Relaxed structures: InGaN2

In InGaN2, a fraction x of the Ga atoms was replaced by Al. Every composition used one cell of 12 atoms with 3 of these sites, and the atoms and the lattice relaxed.

In3AlGa2N6 (Cm), relaxed in PBEsol:
{"group": "Cm", "cell": {"a": 5.774, "b": 10.001, "c": 5.824, "beta": 109.29}, "sites": [["Al", "2a", 0.001, 0.5, 0.5025], ["Ga", "4b", 0.0007, 0.1668, 0.5025], ["In", "2a", 0.4996, 0.5, 0.0026], ["In", "4b", 0.0014, 0.3346, 0.0024], ["N", "2a", 0.1147, 0.5, 0.8422], ["N", "2a", 0.1399, 0, 0.3971], ["N", "4b", 0.1168, 0.167, 0.8513], ["N", "4b", 0.1285, 0.3374, 0.3967]]}

In3Al2GaN6 (Cm), relaxed in PBEsol:
{"group": "Cm", "cell": {"a": 5.745, "b": 9.952, "c": 5.804, "beta": 109.26}, "sites": [["Al", "4b", 0.3325, 0.1665, 0.4978], ["Ga", "2a", 0.3326, 0.5, 0.4973], ["In", "2a", 0.331, 0, 0.997], ["In", "4b", 0.333, 0.332, 0.9969], ["N", "2a", 0.2083, 0, 0.6014], ["N", "2a", 0.2167, 0.5, 0.1481], ["N", "4b", 0.1963, 0.329, 0.6009], ["N", "4b", 0.2188, 0.1663, 0.1575]]}
